Relaxed structures: In3Ga4AsSb6

One point defect at a time was put into In3Ga4AsSb6: In-on-Sb antisite (site 1 of 6); Sb vacancy (site 4 of 6). The perfect cell has 42 atoms. Its lattice was held, and the atoms relaxed.

In3Ga4AsSb6 (Cm), relaxed in PBEsol:
{"group": "Cm", "cell": {"a": 7.632, "b": 4.407, "c": 25.346, "beta": 95.76}, "sites": [["As", "2a", 0.3927, 0, 0.1785], ["Ga", "2a", 0.0689, 0.5, 0.7069], ["Ga", "2a", 0.1435, 0, 0.4307], ["Ga", "2a", 0.2174, 0.5, 0.1531], ["Ga", "2a", 0.3562, 0.5, 0.5686], ["In", "2a", 0.0018, 0, 0.0051], ["In", "2a", 0.2836, 0, 0.851], ["In", "2a", 0.4275, 0, 0.2828], ["Sb", "2a", 0.034, 0.5, 0.6019], ["Sb", "2a", 0.1086, 0, 0.326], ["Sb", "2a", 0.1828, 0.5, 0.0478], ["Sb", "2a", 0.2465, 0, 0.7397], ["Sb", "2a", 0.3212, 0.5, 0.4637], ["Sb", "2a", 0.4647, 0.5, 0.8942]]}

A neutral In-on-Sb antisite (site 1 of 6) in In3Ga4AsSb6 (Cm), 42-atom cell, spin-polarized, relaxed in PBEsol:
42
Lattice="6.6099 3.8161 0 6.61 -3.8163 0 -2.2033 -1.272 -25.2178" pbc="T T T"
Sb 2.18 -1.256 -22.5
Sb 6.639 -1.255 -22.509
Sb 4.408 2.517 -22.5
In 6.582 -3.795 -21.428
In 4.411 -0.034 -21.428
In 8.843 0.018 -21.425
Sb 6.611 -3.812 -18.621
Sb 4.411 -0.001 -18.621
Sb 8.818 0.003 -18.62
Ga 4.41 -2.542 -17.8
Ga 2.207 1.274 -17.808
Ga 6.613 1.275 -17.808
Sb 4.409 -2.543 -15.154
Sb 2.207 1.273 -15.161
Sb 6.613 1.275 -15.161
Ga 6.614 -1.27 -14.352
Ga 2.204 -1.27 -14.34
Ga 4.409 2.544 -14.34
Sb 2.204 -1.272 -11.693
Sb 6.61 -1.272 -11.707
Sb 4.407 2.545 -11.693
Ga 6.61 -3.812 -10.88
Ga 4.41 -0.002 -10.88
Ga 8.81 -0.002 -10.88
Sb 6.609 -3.797 -8.246
Sb 4.423 -0.011 -8.246
Sb 8.796 -0.011 -8.247
In 4.384 -2.558 -7.168
In 2.223 1.259 -7.169
In 6.609 1.296 -7.169
As 4.388 -2.556 -4.545
As 2.215 1.261 -4.547
As 6.606 1.287 -4.547
Ga 2.199 -1.274 -3.885
Ga 6.607 -1.274 -3.916
Ga 4.403 2.54 -3.885
In 6.614 -1.27 -1.35
Sb 2.195 -1.268 -1.187
Sb 4.407 2.534 -1.187
In 6.598 -3.733 -0.072
In 4.473 -0.053 -0.072
In 8.744 -0.04 -0.083

A neutral Sb vacancy (site 4 of 6) in In3Ga4AsSb6 (Cm), 42-atom cell, relaxed in PBEsol:
41
Lattice="6.6099 3.8161 0 6.61 -3.8163 0 -2.2033 -1.272 -25.2178" pbc="T T T"
Sb 2.202 -1.33 -22.441
Sb 6.56 -1.245 -22.441
Sb 4.45 2.569 -22.439
In 8.81 -0.08 -21.289
In 0.064 0.037 -21.292
In 4.336 0.036 -21.289
Sb 8.808 -0.144 -18.455
Sb 0.111 0.064 -18.459
Sb 4.28 0.067 -18.455
Ga 4.4 -2.547 -17.843
Ga 6.605 1.267 -17.843
Ga 2.191 1.263 -16.889
Sb 4.402 -2.539 -15.213
Sb 6.612 1.266 -15.213
Ga 6.836 -1.409 -14.628
Ga 2.198 -1.005 -14.63
Ga 4.202 2.426 -14.612
Sb 6.648 -1.29 -11.913
Sb 2.206 -1.229 -11.914
Sb 4.38 2.529 -11.902
Ga 0.009 0.005 -11.003
Ga 4.409 0.001 -11.009
Ga 8.815 0.003 -11.009
Sb -0.009 -0.005 -8.327
Sb 4.425 -0.009 -8.331
Sb 8.815 0.021 -8.332
In 4.409 -2.545 -7.189
In 2.21 1.276 -7.23
In 6.61 1.275 -7.189
As 2.206 1.274 -4.557
As 4.408 -2.545 -4.53
As 6.61 1.274 -4.53
Ga 2.204 -1.269 -3.873
Ga 6.613 -1.273 -3.872
Ga 4.404 2.543 -3.853
Sb 2.202 -1.27 -1.183
Sb 6.611 -1.275 -1.182
Sb 4.406 2.544 -1.149
In 4.407 -0.014 -0.052
In 8.802 0.007 -0.052
In 0.009 0.005 -0.048
